Relaxed structures: PtPdSi2

Films of PtPdSi2 with (010) faces were cut to different thicknesses. Each has the bulk's composition, and bare surfaces. Indices refer to the conventional cell of the ordered crystal (Pmc21). The in-plane lattice was held at the bulk's, and all atoms relaxed.

The (010) surface of PtPdSi2 (Pmc21), 5.9 Å film, relaxed in LDA:
8
Lattice="5.5105 0 0 0 3.5355 0 0 0 18.1943" pbc="T T F"
Pt 0.211 1.768 6.793
Si 1.678 0 7.096
Si 3.621 1.768 7.822
Pd 0 0 8.931
Pd 2.755 0 9.263
Si 0.866 1.768 10.372
Si 4.434 0 11.098
Pt 2.966 1.768 11.402

The (010) surface of PtPdSi2 (Pmc21), 11.9 Å film, relaxed in LDA:
16
Lattice="5.5105 0 0 0 3.5355 0 0 0 24.1314" pbc="T T F"
Pt 0.237 1.768 6.767
Si 1.739 0 7.089
Si 3.642 1.768 7.834
Pd 5.472 0 8.861
Pd 2.73 0 9.387
Si 0.991 1.768 10.093
Si 4.483 0 11.059
Pt 2.748 1.768 11.696
Pt 5.503 1.768 12.435
Si 1.728 0 13.073
Si 3.746 1.768 14.039
Pd 5.485 0 14.744
Pd 2.716 0 15.27
Si 0.887 1.768 16.297
Si 4.494 0 17.042
Pt 2.992 1.768 17.364

The (010) surface of PtPdSi2 (Pmc21), 17.8 Å film, relaxed in LDA:
24
Lattice="5.5105 0 0 0 3.5355 0 0 0 30.0685" pbc="T T F"
Pt 0.243 1.768 6.766
Si 1.753 0 7.089
Si 3.645 1.768 7.823
Pd 5.481 0 8.856
Pd 2.737 0 9.392
Si 0.998 1.768 10.088
Si 4.496 0 11.054
Pt 2.753 1.768 11.697
Pt 5.506 1.768 12.437
Si 1.748 0 13.064
Si 3.727 1.768 14.032
Pd 5.486 0 14.708
Pd 2.73 0 15.361
Si 0.972 1.768 16.036
Si 4.503 0 17.005
Pt 2.751 1.768 17.631
Pt 5.508 1.768 18.372
Si 1.741 0 19.014
Si 3.754 1.768 19.981
Pd 5.492 0 20.677
Pd 2.726 0 21.212
Si 0.89 1.768 22.245
Si 4.508 0 22.98
Pt 2.998 1.768 23.303
